Relaxed structures: V2Si

In V2Si, every V atom was replaced by Ti, Nb or Mo. Each began in the structure of V2Si, and the atoms and the lattice relaxed within its symmetry.

Mo2Si (I4/mcm), relaxed in r2SCAN (VASP):
{"group": "I4/mcm", "cell": {"a": 5.937, "c": 4.923}, "sites": [["Mo", "8h", 0.1578, 0.3422, 0.5], ["Si", "4a", 0, 0, 0.25]]}

Ti2Si (I4/mcm), held on the lattice of V2Si, relaxed in r2SCAN (VASP):
{"group": "I4/mcm", "cell": {"a": 5.716, "c": 4.819}, "sites": [["Si", "4a", 0, 0, 0.25], ["Ti", "8h", 0.1497, 0.3503, 0.5]]}

Ti2Si (I4/mcm), held on the lattice of V2Si, relaxed in PBEsol (VASP):
{"group": "I4/mcm", "cell": {"a": 5.679, "c": 4.811}, "sites": [["Si", "4a", 0, 0, 0.25], ["Ti", "8h", 0.149, 0.351, 0.5]]}
